Relaxed structures: Mg2SiO4

In Mg2SiO4, a fraction x of the Si atoms was replaced by Ge. Every composition used one cell of 28 atoms with 4 of these sites, and the atoms and the lattice relaxed.

Mg2SiO4 (Pnma), relaxed in r2SCAN (VASP):
{"group": "Pnma", "cell": {"a": 10.161, "b": 5.962, "c": 4.748}, "sites": [["Mg", "4a", 0, 0, 0], ["Mg", "4c", 0.2234, 0.75, 0.5088], ["O", "4c", 0.0539, 0.75, 0.2778], ["O", "4c", 0.0915, 0.25, 0.2332], ["O", "8d", 0.1631, 0.032, 0.724], ["Si", "4c", 0.0938, 0.25, 0.5737]]}

Mg8Si3GeO16 (Pm), relaxed in PBEsol (VASP):
{"group": "Pm", "cell": {"a": 4.802, "b": 5.991, "c": 10.224, "beta": 90.04}, "sites": [["Ge", "1b", 0.4365, 0.5, 0.0946], ["Mg", "1a", 0.0083, 0, 0.7224], ["Mg", "1a", 0.4928, 0, 0.2251], ["Mg", "1b", 0.5092, 0.5, 0.7746], ["Mg", "1b", 0.9935, 0.5, 0.2786], ["Mg", "2c", 0.0035, 0.2473, 0.9982], ["Mg", "2c", 0.4986, 0.2495, 0.5005], ["O", "1a", 0.2333, 0, 0.9065], ["O", "1a", 0.2648, 0, 0.4107], ["O", "1a", 0.7197, 0, 0.0533], ["O", "1a", 0.7759, 0, 0.5546], ["O", "1b", 0.2225, 0.5, 0.4462], ["O", "1b", 0.2688, 0.5, 0.9382], ["O", "1b", 0.7329, 0.5, 0.5913], ["O", "1b", 0.7965, 0.5, 0.0927], ["O", "2c", 0.223, 0.2818, 0.6626], ["O", "2c", 0.2651, 0.2699, 0.1669], ["O", "2c", 0.7232, 0.2182, 0.8364], ["O", "2c", 0.7738, 0.2181, 0.3379], ["Si", "1a", 0.5728, 0, 0.9054], ["Si", "1a", 0.9255, 0, 0.4072], ["Si", "1b", 0.0726, 0.5, 0.5935]]}

Mg4SiGeO8 (Pmc21), relaxed in PBEsol (VASP):
{"group": "Pmc2_1", "cell": {"a": 6.002, "b": 4.843, "c": 10.254}, "sites": [["Ge", "2b", 0.5, 0.1873, 0.0943], ["Mg", "2a", 0, 0.2428, 0.2242], ["Mg", "2b", 0.5, 0.2569, 0.7764], ["Mg", "4c", 0.2469, 0.2452, 0.4988], ["O", "2a", 0, 0.013, 0.4089], ["O", "2a", 0, 0.4715, 0.0538], ["O", "2b", 0.5, 0.0184, 0.9387], ["O", "2b", 0.5, 0.4548, 0.5923], ["O", "4c", 0.218, 0.4751, 0.8377], ["O", "4c", 0.2701, 0.0163, 0.166], ["Si", "2a", 0, 0.3242, 0.9064]]}

Mg8SiGe3O16 (Pm), relaxed in PBEsol (VASP):
{"group": "Pm", "cell": {"a": 4.882, "b": 6.014, "c": 10.276, "beta": 90.03}, "sites": [["Ge", "1a", 0.5623, 0, 0.9048], ["Ge", "1a", 0.9362, 0, 0.4062], ["Ge", "1b", 0.436, 0.5, 0.0951], ["Mg", "1a", 0.0068, 0, 0.7226], ["Mg", "1a", 0.4933, 0, 0.2254], ["Mg", "1b", 0.5079, 0.5, 0.7739], ["Mg", "1b", 0.9936, 0.5, 0.2775], ["Mg", "2c", 0.5036, 0.2526, 0.5016], ["Mg", "2c", 0.9989, 0.2504, 0.9996], ["O", "1a", 0.2064, 0, 0.9057], ["O", "1a", 0.2917, 0, 0.4099], ["O", "1a", 0.7286, 0, 0.0604], ["O", "1a", 0.7672, 0, 0.5613], ["O", "1b", 0.2215, 0.5, 0.4464], ["O", "1b", 0.2704, 0.5, 0.9392], ["O", "1b", 0.7384, 0.5, 0.5907], ["O", "1b", 0.7915, 0.5, 0.0926], ["O", "2c", 0.224, 0.2821, 0.6614], ["O", "2c", 0.2641, 0.2702, 0.166], ["O", "2c", 0.7326, 0.2298, 0.834], ["O", "2c", 0.764, 0.2296, 0.335], ["Si", "1b", 0.0738, 0.5, 0.5932]]}

Mg2GeO4 (Pnma), relaxed in r2SCAN (VASP):
{"group": "Pnma", "cell": {"a": 10.274, "b": 6.013, "c": 4.912}, "sites": [["Ge", "4c", 0.0947, 0.25, 0.5642], ["Mg", "4a", 0, 0, 0], ["Mg", "4c", 0.2246, 0.75, 0.5073], ["O", "4c", 0.0605, 0.75, 0.2704], ["O", "4c", 0.0918, 0.25, 0.2106], ["O", "8d", 0.1648, 0.0202, 0.7348]]}

Mg2GeO4 (Pnma), relaxed in PBEsol (VASP):
{"group": "Pnma", "cell": {"a": 10.3, "b": 6.028, "c": 4.922}, "sites": [["Ge", "4c", 0.0947, 0.25, 0.5634], ["Mg", "4a", 0, 0, 0], ["Mg", "4c", 0.2244, 0.75, 0.5067], ["O", "4c", 0.0605, 0.75, 0.2703], ["O", "4c", 0.0921, 0.25, 0.2097], ["O", "8d", 0.165, 0.0204, 0.7345]]}
